Relaxed structures: Ca4ZnAl

Films of Ca4ZnAl with (110) faces were cut to different thicknesses. Each has the bulk's composition, and bare surfaces. The in-plane lattice was held at the bulk's, and all atoms relaxed.

Ca4ZnAl (P4/mmm), relaxed in PBEsol:
{"group": "P4/mmm", "cell": {"a": 3.682, "c": 13.032}, "sites": [["Al", "1d", 0.5, 0.5, 0.5], ["Ca", "2g", 0, 0, 0.36], ["Ca", "2h", 0.5, 0.5, 0.1327], ["Zn", "1a", 0, 0, 0]]}

The (110) surface of Ca4ZnAl (P4/mmm), 5.2 Å film, relaxed in r2SCAN:
12
Lattice="13.3101 0 0 0 5.2684 0 0 0 15.6035" pbc="T T F"
Ca 4.711 2.634 6.407
Ca 8.599 2.634 6.407
Ca 1.797 0 6.493
Ca 11.513 0 6.493
Zn 0 2.634 6.707
Al 6.655 0 6.805
Al 6.655 2.634 8.798
Zn 0 0 8.896
Ca 1.797 2.634 9.111
Ca 11.513 2.634 9.111
Ca 4.711 0 9.196
Ca 8.599 0 9.196

The (110) surface of Ca4ZnAl (P4/mmm), 5.2 Å film, relaxed in PBEsol:
12
Lattice="13.0316 0 0 0 5.2071 0 0 0 15.6035" pbc="T T F"
Ca 4.606 2.604 6.414
Ca 8.426 2.604 6.414
Ca 1.784 0 6.498
Ca 11.247 0 6.498
Zn 0 2.604 6.745
Al 6.516 0 6.824
Al 6.516 2.604 8.779
Zn 0 0 8.859
Ca 1.784 2.604 9.106
Ca 11.247 2.604 9.106
Ca 4.606 0 9.19
Ca 8.426 0 9.19

The (110) surface of Ca4ZnAl (P4/mmm), 7.8 Å film, relaxed in r2SCAN:
18
Lattice="13.3101 0 0 0 5.2684 0 0 0 18.207" pbc="T T F"
Ca 4.853 2.634 6.417
Ca 8.457 2.634 6.417
Ca 1.798 0 6.503
Al 6.655 0 6.54
Ca 11.512 0 6.503
Zn 0 2.634 6.672
Zn 0 0 9.104
Ca 4.79 0 9.104
Ca 8.52 0 9.104
Ca 1.837 2.634 9.104
Al 6.655 2.634 9.104
Ca 11.473 2.634 9.104
Zn 0 2.634 11.535
Ca 1.798 0 11.704
Al 6.655 0 11.667
Ca 11.512 0 11.704
Ca 4.853 2.634 11.79
Ca 8.457 2.634 11.79

The (110) surface of Ca4ZnAl (P4/mmm), 7.8 Å film, relaxed in PBEsol:
18
Lattice="13.0316 0 0 0 5.2071 0 0 0 18.207" pbc="T T F"
Ca 4.734 2.604 6.444
Ca 8.297 2.604 6.444
Ca 1.773 0 6.525
Ca 11.259 0 6.525
Al 6.516 0 6.605
Zn 0 2.604 6.725
Zn 0 0 9.104
Ca 4.66 0 9.104
Ca 8.372 0 9.104
Ca 1.824 2.604 9.104
Al 6.516 2.604 9.104
Ca 11.208 2.604 9.104
Zn 0 2.604 11.482
Al 6.516 0 11.602
Ca 1.773 0 11.682
Ca 11.259 0 11.682
Ca 4.734 2.604 11.763
Ca 8.297 2.604 11.763

The (110) surface of Ca4ZnAl (P4/mmm), 10.4 Å film, relaxed in r2SCAN:
24
Lattice="13.3101 0 0 0 5.2684 0 0 0 20.8105" pbc="T T F"
Ca 4.751 2.634 6.409
Ca 8.559 2.634 6.409
Ca 1.787 0 6.483
Ca 11.523 0 6.483
Al 6.655 0 6.689
Zn 0 2.634 6.659
Al 6.655 2.634 8.9
Zn 0 0 8.979
Ca 1.764 2.634 9.122
Ca 11.546 2.634 9.122
Ca 4.762 0 9.154
Ca 8.548 0 9.154
Ca 1.764 0 11.689
Ca 11.546 0 11.689
Ca 4.762 2.634 11.657
Ca 8.548 2.634 11.657
Zn 0 2.634 11.832
Al 6.655 0 11.911
Al 6.655 2.634 14.122
Zn 0 0 14.152
Ca 1.787 2.634 14.327
Ca 11.523 2.634 14.327
Ca 4.751 0 14.401
Ca 8.559 0 14.401

The (110) surface of Ca4ZnAl (P4/mmm), 10.4 Å film, relaxed in PBEsol:
24
Lattice="13.0316 0 0 0 5.2071 0 0 0 20.8105" pbc="T T F"
Ca 4.651 2.604 6.446
Ca 8.38 2.604 6.446
Ca 1.765 0 6.515
Ca 11.267 0 6.515
Al 6.516 0 6.732
Zn 0 2.604 6.707
Al 6.516 2.604 8.947
Zn 0 0 8.998
Ca 1.748 2.604 9.132
Ca 11.284 2.604 9.132
Ca 4.645 0 9.161
Ca 8.386 0 9.161
Ca 4.645 2.604 11.649
Ca 8.386 2.604 11.649
Ca 1.748 0 11.679
Ca 11.284 0 11.679
Zn 0 2.604 11.813
Al 6.516 0 11.863
Zn 0 0 14.104
Al 6.516 2.604 14.079
Ca 1.765 2.604 14.295
Ca 11.267 2.604 14.295
Ca 4.651 0 14.365
Ca 8.38 0 14.365

The (110) surface of Ca4ZnAl (P4/mmm), 13.0 Å film, relaxed in r2SCAN:
30
Lattice="13.3101 0 0 0 5.2684 0 0 0 23.414" pbc="T T F"
Ca 4.817 2.634 6.396
Ca 8.493 2.634 6.396
Ca 1.793 0 6.481
Ca 11.517 0 6.481
Al 6.655 0 6.574
Zn 0 2.634 6.657
Zn 0 0 9.015
Al 6.655 2.634 9.013
Ca 4.789 0 9.107
Ca 8.521 0 9.107
Ca 1.794 2.634 9.105
Ca 11.516 2.634 9.105
Ca 1.758 0 11.707
Al 6.655 0 11.707
Ca 11.553 0 11.707
Zn 0 2.634 11.707
Ca 4.846 2.634 11.707
Ca 8.464 2.634 11.707
Ca 4.789 0 14.307
Ca 8.521 0 14.307
Ca 1.794 2.634 14.309
Ca 11.516 2.634 14.309
Zn 0 0 14.399
Al 6.655 2.634 14.401
Al 6.655 0 16.84
Zn 0 2.634 16.757
Ca 1.793 0 16.933
Ca 11.517 0 16.933
Ca 4.817 2.634 17.018
Ca 8.493 2.634 17.018

The (110) surface of Ca4ZnAl (P4/mmm), 13.0 Å film, relaxed in PBEsol:
30
Lattice="13.0316 0 0 0 5.2071 0 0 0 23.414" pbc="T T F"
Ca 4.699 2.604 6.445
Ca 8.332 2.604 6.445
Ca 1.768 0 6.525
Ca 11.264 0 6.525
Al 6.516 0 6.652
Zn 0 2.604 6.724
Zn 0 0 9.035
Al 6.516 2.604 9.037
Ca 4.662 0 9.135
Ca 8.369 0 9.135
Ca 1.773 2.604 9.131
Ca 11.259 2.604 9.131
Ca 1.735 0 11.707
Al 6.516 0 11.707
Ca 11.296 0 11.707
Zn 0 2.604 11.707
Ca 4.727 2.604 11.707
Ca 8.304 2.604 11.707
Ca 4.662 0 14.279
Ca 8.369 0 14.279
Ca 1.773 2.604 14.283
Ca 11.259 2.604 14.283
Zn 0 0 14.379
Al 6.516 2.604 14.377
Zn 0 2.604 16.69
Al 6.516 0 16.762
Ca 1.768 0 16.889
Ca 11.264 0 16.889
Ca 4.699 2.604 16.969
Ca 8.332 2.604 16.969
